Relaxed structures: Y3ScIr4

In Y3ScIr4, every Ir atom was replaced by Cu, Pt or Au. Each began in the structure of Y3ScIr4, and the atoms and the lattice relaxed within its symmetry.

Y3ScIr4 (P4/mmm), relaxed in vdW-DF3-opt2 (Quantum ESPRESSO):
{"group": "P4/mmm", "cell": {"a": 3.289, "c": 13.936}, "sites": [["Ir", "2h", 0.5, 0.5, 0.1288], ["Ir", "2h", 0.5, 0.5, 0.3881], ["Sc", "1b", 0, 0, 0.5], ["Y", "1a", 0, 0, 0], ["Y", "2g", 0, 0, 0.2565]]}

Y3ScIr4 (P4/mmm), relaxed in r2SCAN+SOC (our DFT code):
{"group": "P4/mmm", "cell": {"a": 3.297, "c": 14.012}, "sites": [["Ir", "2h", 0.5, 0.5, 0.1289], ["Ir", "2h", 0.5, 0.5, 0.3886], ["Sc", "1b", 0, 0, 0.5], ["Y", "1a", 0, 0, 0], ["Y", "2g", 0, 0, 0.2567]]}

Y3ScIr4 (P4/mmm), relaxed in HSE06 (our DFT code):
{"group": "P4/mmm", "cell": {"a": 3.28, "c": 14.031}, "sites": [["Ir", "2h", 0.5, 0.5, 0.1288], ["Ir", "2h", 0.5, 0.5, 0.3881], ["Sc", "1b", 0, 0, 0.5], ["Y", "1a", 0, 0, 0], ["Y", "2g", 0, 0, 0.2567]]}

Y3ScIr4 (P4/mmm), relaxed in vdW-DF-cx (SIESTA):
{"group": "P4/mmm", "cell": {"a": 3.272, "c": 13.816}, "sites": [["Ir", "2h", 0.5, 0.5, 0.1288], ["Ir", "2h", 0.5, 0.5, 0.3874], ["Sc", "1b", 0, 0, 0.5], ["Y", "1a", 0, 0, 0], ["Y", "2g", 0, 0, 0.2564]]}

Y3ScCu4 (P4/mmm), relaxed in PBEsol (our DFT code):
{"group": "P4/mmm", "cell": {"a": 3.371, "c": 13.492}, "sites": [["Cu", "2h", 0.5, 0.5, 0.1277], ["Cu", "2h", 0.5, 0.5, 0.3937], ["Sc", "1b", 0, 0, 0.5], ["Y", "1a", 0, 0, 0], ["Y", "2g", 0, 0, 0.2571]]}

Y3ScCu4 (P4/mmm), relaxed in r2SCAN+SOC (our DFT code):
{"group": "P4/mmm", "cell": {"a": 3.405, "c": 13.636}, "sites": [["Cu", "2h", 0.5, 0.5, 0.1276], ["Cu", "2h", 0.5, 0.5, 0.3942], ["Sc", "1b", 0, 0, 0.5], ["Y", "1a", 0, 0, 0], ["Y", "2g", 0, 0, 0.2572]]}

Y3ScCu4 (P4/mmm), relaxed in HSE06 (our DFT code):
{"group": "P4/mmm", "cell": {"a": 3.442, "c": 13.72}, "sites": [["Cu", "2h", 0.5, 0.5, 0.1278], ["Cu", "2h", 0.5, 0.5, 0.3934], ["Sc", "1b", 0, 0, 0.5], ["Y", "1a", 0, 0, 0], ["Y", "2g", 0, 0, 0.2579]]}

Y3ScPt4 (P4/mmm), relaxed in PBEsol (our DFT code):
{"group": "P4/mmm", "cell": {"a": 3.4, "c": 13.653}, "sites": [["Pt", "2h", 0.5, 0.5, 0.1295], ["Pt", "2h", 0.5, 0.5, 0.39], ["Sc", "1b", 0, 0, 0.5], ["Y", "1a", 0, 0, 0], ["Y", "2g", 0, 0, 0.2573]]}

Y3ScPt4 (P4/mmm), relaxed in vdW-DF3-opt2 (Quantum ESPRESSO):
{"group": "P4/mmm", "cell": {"a": 3.416, "c": 13.705}, "sites": [["Pt", "2h", 0.5, 0.5, 0.1294], ["Pt", "2h", 0.5, 0.5, 0.3896], ["Sc", "1b", 0, 0, 0.5], ["Y", "1a", 0, 0, 0], ["Y", "2g", 0, 0, 0.2572]]}

Y3ScPt4 (P4/mmm), relaxed in r2SCAN+SOC (our DFT code):
{"group": "P4/mmm", "cell": {"a": 3.428, "c": 13.756}, "sites": [["Pt", "2h", 0.5, 0.5, 0.1297], ["Pt", "2h", 0.5, 0.5, 0.3906], ["Sc", "1b", 0, 0, 0.5], ["Y", "1a", 0, 0, 0], ["Y", "2g", 0, 0, 0.2575]]}

Y3ScPt4 (P4/mmm), relaxed in HSE06 (our DFT code):
{"group": "P4/mmm", "cell": {"a": 3.424, "c": 13.839}, "sites": [["Pt", "2h", 0.5, 0.5, 0.13], ["Pt", "2h", 0.5, 0.5, 0.3907], ["Sc", "1b", 0, 0, 0.5], ["Y", "1a", 0, 0, 0], ["Y", "2g", 0, 0, 0.2578]]}

Y3ScPt4 (P4/mmm), relaxed in vdW-DF-cx (SIESTA):
{"group": "P4/mmm", "cell": {"a": 3.396, "c": 13.638}, "sites": [["Pt", "2h", 0.5, 0.5, 0.1293], ["Pt", "2h", 0.5, 0.5, 0.3886], ["Sc", "1b", 0, 0, 0.5], ["Y", "1a", 0, 0, 0], ["Y", "2g", 0, 0, 0.2569]]}

Y3ScAu4 (P4/mmm), relaxed in PBEsol (our DFT code):
{"group": "P4/mmm", "cell": {"a": 3.497, "c": 14.041}, "sites": [["Au", "2h", 0.5, 0.5, 0.1278], ["Au", "2h", 0.5, 0.5, 0.3898], ["Sc", "1b", 0, 0, 0.5], ["Y", "1a", 0, 0, 0], ["Y", "2g", 0, 0, 0.2567]]}

Y3ScAu4 (P4/mmm), relaxed in r2SCAN+SOC (our DFT code):
{"group": "P4/mmm", "cell": {"a": 3.522, "c": 14.14}, "sites": [["Au", "2h", 0.5, 0.5, 0.1275], ["Au", "2h", 0.5, 0.5, 0.3906], ["Sc", "1b", 0, 0, 0.5], ["Y", "1a", 0, 0, 0], ["Y", "2g", 0, 0, 0.2567]]}

Y3ScAu4 (P4/mmm), relaxed in HSE06 (our DFT code):
{"group": "P4/mmm", "cell": {"a": 3.544, "c": 14.202}, "sites": [["Au", "2h", 0.5, 0.5, 0.1276], ["Au", "2h", 0.5, 0.5, 0.3905], ["Sc", "1b", 0, 0, 0.5], ["Y", "1a", 0, 0, 0], ["Y", "2g", 0, 0, 0.2574]]}

Y3ScCu4 (P4/mmm), held on the lattice of Y3ScIr4, relaxed in r2SCAN (our DFT code):
{"group": "P4/mmm", "cell": {"a": 3.297, "c": 14.001}, "sites": [["Cu", "2h", 0.5, 0.5, 0.1274], ["Cu", "2h", 0.5, 0.5, 0.3942], ["Sc", "1b", 0, 0, 0.5], ["Y", "1a", 0, 0, 0], ["Y", "2g", 0, 0, 0.258]]}

Y3ScCu4 (P4/mmm), held on the lattice of Y3ScIr4, relaxed in PBEsol (our DFT code):
{"group": "P4/mmm", "cell": {"a": 3.268, "c": 13.891}, "sites": [["Cu", "2h", 0.5, 0.5, 0.1279], ["Cu", "2h", 0.5, 0.5, 0.3933], ["Sc", "1b", 0, 0, 0.5], ["Y", "1a", 0, 0, 0], ["Y", "2g", 0, 0, 0.2578]]}

Y3ScCu4 (P4/mmm), held on the lattice of Y3ScIr4, relaxed in r2SCAN+SOC (our DFT code):
{"group": "P4/mmm", "cell": {"a": 3.297, "c": 14.012}, "sites": [["Cu", "2h", 0.5, 0.5, 0.1274], ["Cu", "2h", 0.5, 0.5, 0.3942], ["Sc", "1b", 0, 0, 0.5], ["Y", "1a", 0, 0, 0], ["Y", "2g", 0, 0, 0.258]]}

Y3ScCu4 (P4/mmm), held on the lattice of Y3ScIr4, relaxed in HSE06 (our DFT code):
{"group": "P4/mmm", "cell": {"a": 3.28, "c": 14.031}, "sites": [["Cu", "2h", 0.5, 0.5, 0.1277], ["Cu", "2h", 0.5, 0.5, 0.3928], ["Sc", "1b", 0, 0, 0.5], ["Y", "1a", 0, 0, 0], ["Y", "2g", 0, 0, 0.2586]]}
